Computed properties of Mg2Zn5Hg3S6Se4 (C2)

Mg2Zn5Hg3S6Se4 was derived from CdZn4S3Se2 (I-4m2; itself made from ZnS by substitution) by replacing Cd by Mg, then replacing 37.5% of the Zn by Hg in an ordered pattern.

VASP relaxed the cell in HSE06, with PBE PAW potentials (Mg, S, Zn, Se, Hg), a 450 eV cutoff, Gaussian smearing of 0.02 eV, 25% exact exchange screened at 0.2 1/Å, and energies, forces and stresses corrected to twice the k-points along each axis by r2SCAN's change. A copy was also relaxed with r2SCAN (VASP).

Computing times, on virtual CPUs of a shared Intel Xeon server
Method | k-points | One run
HSE06 (VASP) | 2×2×2 | 9 min on 16 CPUs
r2SCAN (VASP) | 4×4×4 | 4.2 min on 16 CPUs
revPBE0 (VASP) | 2×2×2 | 5.8 min on 16 CPUs
One run is the wall time to compute the 20-atom cell from scratch, at fixed geometry with those k-points, plus any analysis of its bands, orbitals and charges, which differs between methods. Semilocal runs correct the energies, forces and stresses of HSE06 (VASP) for a coarse k-mesh, and a single run's time leaves them out.

Spin-orbit coupling is left out of the properties listed below, though the crystal holds Hg. The formation energy's elemental references include the S8 molecule. The HSE06 k-mesh is coarse, which can put its gap about 0.1 eV off.

Band gap (eV): HSE06 gives 2.06, r2SCAN gives 1.49
Formation energy (eV/atom): HSE06 gives −0.804, r2SCAN gives −0.813
Volume per atom (Å³): HSE06 gives 23.44, r2SCAN gives 23.22

In HSE06 the gap is direct in this ordered cell; the valence edge is mainly Se p and S p. revPBE0 typically makes a semiconductor's gap 0.6 eV too wide. The hybrid revPBE0 in the program VASP disagrees on the band gap, giving 2.76 eV.

At 0 K, the machine-learned potential PET-OMat-S finds no imaginary vibration in a supercell of 80 atoms.

The crystal is monoclinic (C2). Its primitive cell in fractional coordinates:
a, b, c = 5.736, 5.722, 14.563 Å; α, β, γ = 78.67°, 90°, 89.98°
S 0.725 0.5911 0.3122
S 0.275 0.0967 0.3122
S 0.7354 0.013 0.5081
S 0.2646 0.4789 0.5081
S 0.7629 0.4219 0.6836
S 0.2371 0.8945 0.6836
Zn 0.5 0.8904 0.2192
Zn 0.5 0.2954 0.4092
Zn 0.5 0.7024 0.5952
Zn 0 0.2019 0.5963
Zn 0 0.6107 0.7786
Hg 0 0.3958 0.2085
Hg 0 0.7945 0.411
Hg 0.5 0.1072 0.7856
Se 0.7672 0.7857 0.8904
Se 0.2328 0.3239 0.8904
Se 0.7323 0.1754 0.1059
Se 0.2677 0.7187 0.1059
Mg 0 0.0015 0.997
Mg 0.5 0.5004 0.9992